Relaxed structures: PbCdGeS4

Biaxial strain was applied to PbCdGeS4 in the (001) plane. Positive strain is tensile. The atoms and the rest of the lattice relaxed, so that the only stress is the imposed one.

PbCdGeS4 (I-4), -1.2% biaxial strain in the (001) plane, relaxed in PBEsol (VASP):
{"group": "I-4", "cell": {"a": 6.475, "c": 9.091}, "sites": [["Cd", "2a", 0, 0, 0], ["Ge", "2d", 0, 0.5, 0.75], ["Pb", "2b", 0, 0, 0.5], ["S", "8g", 0.1993, 0.2574, 0.8492]]}

PbCdGeS4 (I-4), +1.2% biaxial strain in the (001) plane, relaxed in PBEsol (VASP):
{"group": "I-4", "cell": {"a": 6.632, "c": 8.654}, "sites": [["Cd", "2a", 0, 0, 0], ["Ge", "2d", 0, 0.5, 0.75], ["Pb", "2b", 0, 0, 0.5], ["S", "8g", 0.1957, 0.2608, 0.8505]]}

PbCdGeS4 (I-4), +2.4% biaxial strain in the (001) plane, relaxed in PBEsol (VASP):
{"group": "I-4", "cell": {"a": 6.711, "c": 8.474}, "sites": [["Cd", "2a", 0, 0, 0], ["Ge", "2d", 0, 0.5, 0.75], ["Pb", "2b", 0, 0, 0.5], ["S", "8g", 0.1935, 0.263, 0.8521]]}

PbCdGeS4 (I-4), +2.4% biaxial strain in the (001) plane, other dimensions held, relaxed in PBEsol (VASP):
{"group": "I-4", "cell": {"a": 6.711, "c": 8.858}, "sites": [["Cd", "2a", 0, 0, 0], ["Ge", "2d", 0, 0.5, 0.75], ["Pb", "2b", 0, 0, 0.5], ["S", "8g", 0.1905, 0.2671, 0.8565]]}
